Crystal record: Ga6N5As (Cm)

This crystal was built from B6N5P (Cm; itself made from BN by substitution) by replacing P by As, then replacing B by Ga.

Method
Structure relaxed by r2SCAN in our DFT code. Relaxed separately: PBEsol (our DFT code) and the machine-learned potential PET-OMat-S.

Computing times, on virtual CPUs of a shared Intel Xeon (Granite Rapids) server
Method | k-points | One run
r2SCAN (our DFT code) | 10×10×4 | 3.2 min on 4 CPUs
r2SCAN (VASP) | 10×10×4 | not given
PBEsol (our DFT code) | 10×10×4 | 2.9 min on 2 CPUs
LAK (VASP) | 10×10×4 | not given
HSE06 (our DFT code) | 6×6×3 | 16 min on 2 CPUs
PET-OMat-S | n/a | under 1 s on 1 CPU
One run is the wall time to compute the 12-atom cell from scratch, at fixed geometry with those k-points, plus any analysis of its bands, orbitals and charges, which differs between methods.

The density of states is a broadened average over interpolated bands, and can be 20% or more from the value at the Fermi level itself.

Properties
Method | Formation energy (eV/atom) | Volume per atom (Å³) | Bulk modulus (GPa) | Density of states within 0.4 eV of E_F (states/eV per atom)
r2SCAN | −0.402 | 12.93 | n/a | 0.04
PBEsol | −0.343 | 12.92 | n/a | 0.05
PET-OMat-S | −0.295 | 13.35 | 129 | n/a

It has no band gap in r2SCAN. The tight-binding model GFN1-xTB disagrees on the volume per atom, giving 14.58 Å³.

Stability
At 0 K, PET-OMat-S finds no imaginary vibration in a supercell of 24 atoms.

Structure
The crystal is monoclinic, Cm (No. 8), with a = 12.295 Å, b = 3.314 Å, c = 7.920 Å, β = 105.8°. Its sites are Ga 2a (0.2216, 0, 0.450), 2a (0.2590, 0, 0.075), 2a (0.8904, 0, 0.728), 2a (0.9464, 0, 0.383), 2a (0.5670, 0, 0.136), 2a (0.6156, 0, 0.724); N 2a (0.3472, 0, 0.329), 2a (0.0236, 0, 0.639), 2a (0.0756, 0, 0.276), 2a (0.6739, 0, 0.995), 2a (0.7328, 0, 0.586); As 2a (0.3969, 0, 0.928).